Relaxed structures: Zr3WMo2N6

One point defect at a time was put into Zr3WMo2N6: Mo-on-Zr antisite (site 2 of 3); W-on-Mo antisite (site 2 of 2). The perfect cell has 36 atoms. Its lattice was held, and the atoms relaxed.

Zr3WMo2N6 (P1), relaxed in r2SCAN:
36
Lattice="-2.5728 1.4854 5.8128 5.1456 -2.9708 5.8128 7.7184 4.4562 0" pbc="T T T"
W 0.002 0 0.028
Zr 2.573 -1.485 2.933
Mo 0 0 2.91
Mo 5.145 0 2.91
Zr 2.573 1.486 2.886
Zr 5.146 2.971 2.933
N 4.307 -1.521 4.398
N 1.737 0.034 4.398
N 6.882 0.034 4.398
N -0.898 1.487 4.398
N 4.248 1.487 4.398
N 9.394 1.487 4.398
N 1.734 2.935 4.398
N 6.879 2.935 4.398
N 4.31 4.49 4.398
Mo 2.571 -1.485 5.809
Zr 0 0 5.783
Zr 5.146 0 5.783
W 2.574 1.485 5.841
W 7.72 1.485 5.841
Mo 5.144 2.971 5.809
N 5.964 -1.528 7.227
N 3.413 0.055 7.227
N 8.559 0.055 7.227
N 0.914 1.473 7.226
N 6.06 1.473 7.226
N 11.205 1.473 7.226
N 3.391 2.928 7.227
N 8.537 2.928 7.227
N 5.986 4.511 7.227
Zr 2.573 -1.485 8.698
Zr 5.146 0 8.745
Mo 7.718 1.485 8.723
Zr 5.146 2.971 8.698
Mo 5.144 0 11.621
Zr 7.719 1.485 11.595

Zr3WMo2N6 (P1), relaxed in PBEsol:
36
Lattice="-2.5499 1.4722 5.7944 5.0998 -2.9444 5.7944 7.6497 4.4166 0" pbc="T T T"
W 0.001 0 0.021
Zr 2.55 -1.472 2.918
Mo 0 0 2.903
Mo 5.1 0 2.903
Zr 2.55 1.472 2.877
Zr 5.1 2.944 2.918
N 4.263 -1.503 4.382
N 1.719 0.026 4.382
N 6.819 0.026 4.382
N -0.883 1.476 4.382
N 4.217 1.476 4.382
N 9.317 1.476 4.382
N 1.713 2.914 4.382
N 6.813 2.914 4.382
N 4.269 4.443 4.382
Mo 2.549 -1.472 5.789
Zr 0 0 5.772
Zr 5.1 0 5.772
W 2.551 1.472 5.815
W 7.651 1.472 5.815
Mo 5.099 2.945 5.789
N 5.916 -1.527 7.207
N 3.37 0.057 7.207
N 8.469 0.057 7.207
N 0.914 1.47 7.206
N 6.014 1.47 7.206
N 11.114 1.47 7.206
N 3.366 2.89 7.207
N 8.465 2.89 7.207
N 5.919 4.473 7.207
Zr 2.55 -1.472 8.672
Zr 5.1 0 8.712
Mo 7.649 1.472 8.697
Zr 5.1 2.944 8.672
Mo 5.099 0 11.584
Zr 7.65 1.472 11.566

A neutral Mo-on-Zr antisite (site 2 of 3) in Zr3WMo2N6 (P1), 36-atom cell, relaxed in r2SCAN:
36
Lattice="-2.5728 1.4854 5.8128 5.1456 -2.9708 5.8128 7.7184 4.4562 0" pbc="T T T"
W 7.691 4.436 0.017
Mo 0.06 -0.029 2.901
Zr 2.557 1.405 2.889
Zr 5.151 2.972 2.948
N 4.262 -1.512 4.403
N 1.75 -0.015 4.399
N 6.885 0.044 4.383
N -0.907 1.484 4.383
N 4.234 1.488 4.407
N 9.429 1.516 4.381
N 1.75 2.939 4.351
N 6.885 2.924 4.409
N 4.305 4.506 4.384
Zr -0.008 0.011 5.784
Zr 5.161 0.004 5.791
W 2.575 1.523 5.834
W 7.737 1.465 5.832
Mo 10.282 2.937 5.791
Mo 0.04 2.984 5.809
Mo 5.123 2.996 5.812
Zr 2.566 4.441 5.804
N 5.968 -1.531 7.217
N 3.407 0.056 7.208
N 0.902 1.457 7.231
N 6.059 1.479 7.223
N 8.536 2.946 7.219
N 6.006 4.502 7.231
N 8.549 0.047 7.285
N 11.203 1.487 7.267
N 3.402 2.923 7.282
Zr 2.518 -1.438 8.694
Zr 5.137 -0.005 8.738
Mo 2.514 1.442 8.726
Mo 7.716 1.567 8.719
Zr 5.212 3.001 8.7
Mo 7.724 4.452 8.717

A neutral Mo-on-Zr antisite (site 2 of 3) in Zr3WMo2N6 (P1), 36-atom cell, relaxed in PBEsol:
36
Lattice="-2.5499 1.4722 5.7944 5.0998 -2.9444 5.7944 7.6497 4.4166 0" pbc="T T T"
W 7.645 4.412 0.013
Mo 5.054 -0.027 2.906
Zr 2.543 1.421 2.882
Zr 5.101 2.945 2.924
Mo 7.692 4.39 2.894
N 4.212 -1.494 4.37
N 1.734 -0.024 4.361
N 6.822 0.037 4.376
N -0.891 1.47 4.368
N 4.208 1.479 4.389
N 9.352 1.513 4.364
N 1.724 2.913 4.365
N 6.818 2.909 4.382
N 4.27 4.452 4.38
Zr -0.002 0.008 5.777
Zr 5.109 -0.001 5.779
W 2.549 1.475 5.811
W 7.65 1.473 5.809
Mo 0.014 2.94 5.794
Mo 10.19 2.939 5.772
Mo 5.103 2.956 5.791
N 5.919 -1.527 7.209
N 3.368 0.055 7.205
N 8.459 0.05 7.234
N 0.896 1.449 7.226
N 6.013 1.471 7.207
N 11.112 1.482 7.225
N 3.375 2.884 7.23
N 8.458 2.915 7.218
N 5.947 4.466 7.22
Zr 2.508 -1.443 8.671
Mo 0.004 -0.002 8.69
Zr 5.096 0 8.71
Mo 7.652 1.528 8.695
Zr 5.148 2.966 8.673
Zr 7.644 1.464 11.578

A neutral W-on-Mo antisite (site 2 of 2) in Zr3WMo2N6 (P1), 36-atom cell, relaxed in r2SCAN:
36
Lattice="-2.5728 1.4854 5.8128 5.1456 -2.9708 5.8128 7.7184 4.4562 0" pbc="T T T"
Zr 2.577 -1.487 2.942
W -0.003 0.003 2.91
Mo 5.151 0.005 2.911
Zr 2.575 1.494 2.887
Zr 5.141 2.965 2.929
N 4.308 -1.523 4.4
N 1.712 0.037 4.382
N 6.885 0.033 4.407
N -0.884 1.466 4.377
N 4.248 1.489 4.408
N 9.391 1.486 4.397
N 1.732 2.936 4.406
N 6.892 2.956 4.377
N 4.31 4.489 4.392
Zr 5.145 -0.003 5.781
W 2.557 1.483 5.843
W 7.726 1.503 5.841
Mo 0.003 2.95 5.808
Mo 5.154 2.987 5.807
Mo 10.274 2.974 5.809
Zr 7.716 4.456 5.802
W 5.158 5.928 5.83
N 5.958 -1.543 7.233
N 3.411 0.055 7.223
N 8.555 0.058 7.216
N 0.915 1.474 7.241
N 6.06 1.475 7.218
N 11.225 1.474 7.231
N 3.39 2.925 7.216
N 8.535 2.926 7.241
N 5.978 4.525 7.251
Zr 2.576 -1.484 8.695
Zr 5.147 0.007 8.743
Mo 7.715 1.477 8.724
Zr 5.141 2.962 8.698
Zr 7.722 1.489 11.594

A neutral W-on-Mo antisite (site 2 of 2) in Zr3WMo2N6 (P1), 36-atom cell, relaxed in PBEsol:
36
Lattice="-2.5499 1.4722 5.7944 5.0998 -2.9444 5.7944 7.6497 4.4166 0" pbc="T T T"
W 7.654 4.411 0.012
Zr 2.554 -1.474 2.923
W -0.001 0.001 2.902
Mo 5.102 0.001 2.903
Zr 2.552 1.476 2.879
Zr 5.096 2.941 2.916
N 4.265 -1.503 4.382
N 1.7 0.028 4.374
N 6.82 0.026 4.385
N -0.873 1.459 4.369
N 4.217 1.476 4.387
N 9.315 1.476 4.381
N 1.712 2.914 4.385
N 6.823 2.93 4.369
N 4.27 4.442 4.377
Zr -0.002 0 5.787
Zr 5.1 -0.002 5.772
W 2.545 1.474 5.817
W 7.655 1.478 5.815
Mo 0.002 2.937 5.789
Mo 10.193 2.944 5.79
Mo 5.1 2.951 5.788
N 5.91 -1.538 7.213
N 3.369 0.056 7.205
N 8.467 0.058 7.202
N 0.915 1.471 7.213
N 6.015 1.471 7.203
N 11.128 1.471 7.212
N 3.367 2.889 7.203
N 8.465 2.887 7.213
N 5.912 4.484 7.221
Zr 2.549 -1.47 8.669
Zr 5.101 0.006 8.711
Mo 7.648 1.47 8.697
Zr 5.098 2.939 8.672
Zr 7.652 1.474 11.566
